Relaxed structures: Mg3PtAu2

Films of Mg3PtAu2 with (110) faces were cut to different thicknesses. Each has the bulk's composition, and bare surfaces. The in-plane lattice was held at the bulk's, and all atoms relaxed.

The (110) surface of Mg3PtAu2 (P4/mmm), 4.5 Å film, relaxed in r2SCAN:
12
Lattice="9.9106 0 0 0 4.5103 0 0 0 15.2447" pbc="T T F"
Mg 3.443 2.255 6.348
Mg 6.468 2.255 6.348
Mg 0 2.255 6.501
Au 1.812 0 6.647
Au 8.099 0 6.647
Pt 4.955 0 6.683
Au 1.812 2.255 8.598
Pt 4.955 2.255 8.561
Au 8.099 2.255 8.598
Mg 0 0 8.744
Mg 3.443 0 8.897
Mg 6.468 0 8.897

The (110) surface of Mg3PtAu2 (P4/mmm), 4.5 Å film, relaxed in PBEsol:
12
Lattice="9.8897 0 0 0 4.4909 0 0 0 15.2447" pbc="T T F"
Mg 3.435 2.245 6.313
Mg 6.454 2.245 6.313
Mg 0 2.245 6.493
Au 1.826 0 6.675
Pt 4.945 0 6.71
Au 8.064 0 6.675
Pt 4.945 2.245 8.534
Au 1.826 2.245 8.57
Au 8.064 2.245 8.57
Mg 0 0 8.752
Mg 3.435 0 8.932
Mg 6.454 0 8.932

The (110) surface of Mg3PtAu2 (P4/mmm), 6.7 Å film, relaxed in r2SCAN:
18
Lattice="9.9106 0 0 0 4.5103 0 0 0 17.4893" pbc="T T F"
Mg 0 2.255 6.447
Mg 3.426 2.255 6.418
Mg 6.484 2.255 6.418
Au 1.726 0 6.588
Pt 4.955 0 6.647
Au 8.185 0 6.588
Mg 0 0 8.745
Mg 3.411 0 8.745
Mg 6.5 0 8.745
Au 1.701 2.255 8.745
Pt 4.955 2.255 8.745
Au 8.21 2.255 8.745
Pt 4.955 0 10.842
Au 1.726 0 10.901
Au 8.185 0 10.901
Mg 0 2.255 11.043
Mg 3.426 2.255 11.072
Mg 6.484 2.255 11.072

The (110) surface of Mg3PtAu2 (P4/mmm), 6.7 Å film, relaxed in PBEsol:
18
Lattice="9.8897 0 0 0 4.4909 0 0 0 17.4893" pbc="T T F"
Mg 0 2.245 6.445
Mg 3.416 2.245 6.412
Mg 6.474 2.245 6.412
Au 1.726 0 6.602
Au 8.164 0 6.602
Pt 4.945 0 6.661
Mg 0 0 8.745
Mg 3.395 0 8.745
Mg 6.495 0 8.745
Au 1.699 2.245 8.745
Pt 4.945 2.245 8.745
Au 8.191 2.245 8.745
Pt 4.945 0 10.829
Au 1.726 0 10.887
Au 8.164 0 10.887
Mg 0 2.245 11.045
Mg 3.416 2.245 11.078
Mg 6.474 2.245 11.078

The (110) surface of Mg3PtAu2 (P4/mmm), 9.0 Å film, relaxed in r2SCAN:
24
Lattice="9.9106 0 0 0 4.5103 0 0 0 19.734" pbc="T T F"
Mg 3.443 2.255 6.385
Mg 6.468 2.255 6.385
Mg 0 2.255 6.452
Au 1.782 0 6.603
Au 8.129 0 6.603
Pt 4.955 0 6.677
Mg 0 0 8.731
Au 1.703 2.255 8.732
Pt 4.955 2.255 8.72
Au 8.208 2.255 8.732
Mg 3.424 0 8.791
Mg 6.487 0 8.791
Mg 3.424 2.255 10.943
Mg 6.487 2.255 10.943
Au 1.703 0 11.002
Pt 4.955 0 11.014
Au 8.208 0 11.002
Mg 0 2.255 11.003
Au 1.782 2.255 13.131
Pt 4.955 2.255 13.057
Au 8.129 2.255 13.131
Mg 0 0 13.282
Mg 3.443 0 13.349
Mg 6.468 0 13.349

The (110) surface of Mg3PtAu2 (P4/mmm), 9.0 Å film, relaxed in PBEsol:
24
Lattice="9.8897 0 0 0 4.4909 0 0 0 19.734" pbc="T T F"
Mg 0 2.245 6.446
Mg 3.432 2.245 6.374
Mg 6.458 2.245 6.374
Au 1.782 0 6.63
Au 8.108 0 6.63
Pt 4.945 0 6.699
Mg 0 0 8.748
Au 1.705 2.245 8.716
Pt 4.945 2.245 8.707
Au 8.185 2.245 8.716
Mg 3.411 0 8.809
Mg 6.479 0 8.809
Mg 3.411 2.245 10.925
Mg 6.479 2.245 10.925
Au 1.705 0 11.018
Pt 4.945 0 11.027
Au 8.185 0 11.018
Mg 0 2.245 10.986
Pt 4.945 2.245 13.035
Au 1.782 2.245 13.104
Au 8.108 2.245 13.104
Mg 0 0 13.288
Mg 3.432 0 13.36
Mg 6.458 0 13.36
